Cubic Nb6BiSb from first principles

The starting structure is that of Nb3Sb (Pm-3n), with 1/2 of the Sb replaced by Bi in one ordered arrangement.

PBEsol: plane-wave DFT (GPAW), gave the structure
PET-OMAD-S: machine-learned potential, relaxed for itself

Computing times, on virtual CPUs of a shared server
Method | k-points | One run
PBEsol (GPAW) | 7×7×7 | 1.8 min on 2 CPUs
PET-OMAD-S | n/a | under 1 s on 1 CPU
One run is the wall time to compute the 8-atom cell from scratch, at fixed geometry with those k-points, plus any analysis of its bands, orbitals and charges, which differs between methods.

The density of states is a broadened average over interpolated bands, and can be 20% or more from the value at the Fermi level itself. The orbitals' densities at the program's own Fermi level add up to more than the PBEsol density of states. Two such values in three are over 10% too low, and some by half. The k-mesh alone can make changes of about 3% in the density of states, so its trend here is hardly resolved.

The crystal is cubic (Pm-3). Its primitive cell in extended XYZ format, in Å:
8
Lattice="-5.2667 0 0 0 -5.2667 0 0 0 5.2667" pbc="T T T"
Nb -2.633 0 3.965
Nb -2.633 0 1.302
Nb -3.965 -2.633 0
Nb -1.302 -2.633 0
Nb 0 -1.302 2.633
Nb 0 -3.965 2.633
Sb 0 0 0
Bi -2.633 -2.633 2.633

Method | Formation energy (eV/atom) | Volume per atom (Å³) | Bulk modulus (GPa) | Density of states at E_F (states/eV per atom)
PBEsol | −0.199 | 18.26 | n/a | 0.45
PET-OMAD-S | −0.179 | 18.35 | 163 | n/a

It has no band gap in PBEsol, and the states at the Fermi level are mainly Nb d.

At 0 K, PET-OMAD-S finds no imaginary vibration in a supercell of 64 atoms.